Relaxed structures: Co2ZrGe2

Films of Co2ZrGe2 with (100) faces were cut to different thicknesses. Each has the bulk's composition, and bare surfaces. Indices refer to the conventional cell of the ordered crystal (I4/mmm). The in-plane lattice was held at the bulk's, and all atoms relaxed.

Co2ZrGe2 (I4/mmm), relaxed in r2SCAN+rVV10:
{"group": "I4/mmm", "cell": {"a": 3.783, "c": 9.956}, "sites": [["Co", "4d", 0, 0.5, 0.25], ["Ge", "4e", 0, 0, 0.378], ["Zr", "2a", 0, 0, 0]]}

The (100) surface of Co2ZrGe2 (I4/mmm), 3.8 Å film, relaxed in r2SCAN:
10
Lattice="9.9814 0 0 0 3.794 0 0 0 14.8865" pbc="T T F"
Ge 1.412 1.897 5.98
Ge 8.569 1.897 5.98
Co 2.341 0 6.811
Co 7.641 0 6.811
Zr 4.991 1.897 7.33
Zr 0 0 7.557
Co 2.65 1.897 8.075
Co 7.331 1.897 8.075
Ge 3.579 0 8.906
Ge 6.403 0 8.906

The (100) surface of Co2ZrGe2 (I4/mmm), 3.8 Å film, relaxed in PBEsol:
10
Lattice="9.9543 0 0 0 3.7731 0 0 0 14.8865" pbc="T T F"
Ge 1.381 1.887 5.982
Ge 8.573 1.887 5.982
Co 2.349 0 6.809
Co 7.605 0 6.809
Zr 4.977 1.887 7.296
Zr 0 0 7.59
Co 2.628 1.887 8.078
Co 7.327 1.887 8.078
Ge 3.596 0 8.905
Ge 6.358 0 8.905

The (100) surface of Co2ZrGe2 (I4/mmm), 3.8 Å film, relaxed in r2SCAN+rVV10:
10
Lattice="9.9537 0 0 0 3.7833 0 0 0 14.8865" pbc="T T F"
Ge 1.401 1.892 5.982
Ge 8.553 1.892 5.982
Co 2.345 0 6.808
Co 7.609 0 6.808
Zr 4.977 1.892 7.315
Zr 0 0 7.572
Co 2.632 1.892 8.079
Co 7.322 1.892 8.079
Ge 3.576 0 8.904
Ge 6.378 0 8.904

The (100) surface of Co2ZrGe2 (I4/mmm), 5.7 Å film, relaxed in r2SCAN:
15
Lattice="9.9814 0 0 0 3.794 0 0 0 16.7731" pbc="T T F"
Ge 1.264 1.897 6.289
Ge 8.718 1.897 6.289
Co 2.457 0 6.564
Co 7.524 0 6.564
Zr 4.991 1.897 6.791
Zr 0 0 8.387
Ge 3.711 0 8.387
Ge 6.271 0 8.387
Co 2.33 1.897 8.387
Co 7.651 1.897 8.387
Zr 4.991 1.897 9.982
Co 2.457 0 10.209
Co 7.524 0 10.209
Ge 1.264 1.897 10.484
Ge 8.718 1.897 10.484

The (100) surface of Co2ZrGe2 (I4/mmm), 5.7 Å film, relaxed in PBEsol:
15
Lattice="9.9543 0 0 0 3.7731 0 0 0 16.7731" pbc="T T F"
Ge 1.258 1.887 6.293
Ge 8.696 1.887 6.293
Co 2.456 0 6.57
Co 7.498 0 6.57
Zr 4.977 1.887 6.79
Zr 0 0 8.387
Ge 3.713 0 8.387
Ge 6.241 0 8.387
Co 2.328 1.887 8.387
Co 7.626 1.887 8.387
Zr 4.977 1.887 9.983
Co 2.456 0 10.203
Co 7.498 0 10.203
Ge 1.258 1.887 10.48
Ge 8.696 1.887 10.48

The (100) surface of Co2ZrGe2 (I4/mmm), 5.7 Å film, relaxed in r2SCAN+rVV10:
15
Lattice="9.9537 0 0 0 3.7833 0 0 0 16.7731" pbc="T T F"
Ge 1.262 1.892 6.288
Ge 8.692 1.892 6.288
Co 2.459 0 6.562
Co 7.494 0 6.562
Zr 4.977 1.892 6.78
Zr 0 0 8.387
Ge 3.704 0 8.387
Ge 6.25 0 8.387
Co 2.323 1.892 8.387
Co 7.63 1.892 8.387
Zr 4.977 1.892 9.993
Co 2.459 0 10.211
Co 7.494 0 10.211
Ge 1.262 1.892 10.485
Ge 8.692 1.892 10.485

The (100) surface of Co2ZrGe2 (I4/mmm), 7.5 Å film, relaxed in r2SCAN:
20
Lattice="9.9814 0 0 0 3.794 0 0 0 18.6596" pbc="T T F"
Ge 1.329 1.897 6.261
Ge 8.653 1.897 6.261
Co 2.528 0 6.573
Co 7.454 0 6.573
Zr 4.991 1.897 6.824
Zr 0 0 8.134
Co 2.489 1.897 8.325
Co 7.492 1.897 8.325
Ge 3.764 0 8.478
Ge 6.217 0 8.478
Ge 1.226 1.897 10.182
Ge 8.755 1.897 10.182
Co 2.501 0 10.335
Co 7.48 0 10.335
Zr 4.991 1.897 10.525
Zr 0 0 11.836
Co 2.463 1.897 12.087
Co 7.518 1.897 12.087
Ge 3.662 0 12.398
Ge 6.319 0 12.398

The (100) surface of Co2ZrGe2 (I4/mmm), 7.5 Å film, relaxed in PBEsol:
20
Lattice="9.9543 0 0 0 3.7731 0 0 0 18.6596" pbc="T T F"
Ge 1.314 1.887 6.263
Ge 8.64 1.887 6.263
Co 2.527 0 6.589
Co 7.427 0 6.589
Zr 4.977 1.887 6.835
Zr 0 0 8.163
Co 2.479 1.887 8.317
Co 7.475 1.887 8.317
Ge 3.761 0 8.492
Ge 6.194 0 8.492
Ge 1.217 1.887 10.167
Ge 8.738 1.887 10.167
Co 2.498 0 10.343
Co 7.456 0 10.343
Zr 4.977 1.887 10.496
Zr 0 0 11.825
Co 2.45 1.887 12.071
Co 7.505 1.887 12.071
Ge 3.663 0 12.397
Ge 6.291 0 12.397

The (100) surface of Co2ZrGe2 (I4/mmm), 7.5 Å film, relaxed in r2SCAN+rVV10:
20
Lattice="9.9537 0 0 0 3.7833 0 0 0 18.6596" pbc="T T F"
Ge 1.322 1.892 6.262
Ge 8.632 1.892 6.262
Co 2.528 0 6.576
Co 7.426 0 6.576
Zr 4.977 1.892 6.813
Zr 0 0 8.151
Co 2.478 1.892 8.326
Co 7.476 1.892 8.326
Ge 3.756 0 8.48
Ge 6.198 0 8.48
Ge 1.221 1.892 10.18
Ge 8.733 1.892 10.18
Co 2.499 0 10.334
Co 7.455 0 10.334
Zr 4.977 1.892 10.508
Zr 0 0 11.846
Co 2.449 1.892 12.084
Co 7.505 1.892 12.084
Ge 3.655 0 12.397
Ge 6.299 0 12.397
